Trigonal Ge7S2Se5 from first principles

The starting structure is that of GeSe (Fm-3m), with 2/7 of the Se replaced by S in one ordered arrangement.

Method
PBE: plane-wave DFT (VASP), gave the structure
MACE-MPA-0: machine-learned potential, relaxed for itself

Computing times, on virtual CPUs of a shared server
Method | k-points | One run
PBE (VASP) | 7×7×7 | 3.6 min on 8 CPUs
MACE-MPA-0 | n/a | 1.3 s on 1 CPU
One run is the wall time to compute the 14-atom cell from scratch, at fixed geometry with those k-points, plus any analysis of its bands, orbitals and charges, which differs between methods.

A machine-learned potential finds that this structure, once disturbed, distorts and gains at least 25 meV per atom. The formation energy's elemental references include the S8 molecule.

Properties
Formation energy (eV/atom): PBE gives −0.206, MACE-MPA-0 gives −0.209
Volume per atom (Å³): PBE gives 21.93, MACE-MPA-0 gives 21.97
Bulk modulus (GPa): MACE-MPA-0 gives 64

It has no band gap in PBE.

Stability
At 0 K, MACE-MPA-0 finds it unstable, with imaginary vibration at the zone centre (down to 60i cm⁻¹).

Structure
The crystal is trigonal (R-3m). Its primitive cell in fractional coordinates:
a, b, c = 3.959, 3.959, 22.734 Å; α, β, γ = 95°, 95°, 60°
S 0.7135 0.7135 0.1405
S 0.2865 0.2865 0.8595
Ge 0.7846 0.7846 0.3539
Ge 0.0692 0.0692 0.2076
Ge 0.3577 0.3577 0.0732
Ge 0.6423 0.6423 0.9268
Ge 0.9308 0.9308 0.7924
Ge 0.2154 0.2154 0.6461
Ge 0.5 0.5 0.5
Se 0.4269 0.4269 0.2808
Se 0 0 0
Se 0.5731 0.5731 0.7192
Se 0.8577 0.8577 0.573
Se 0.1423 0.1423 0.427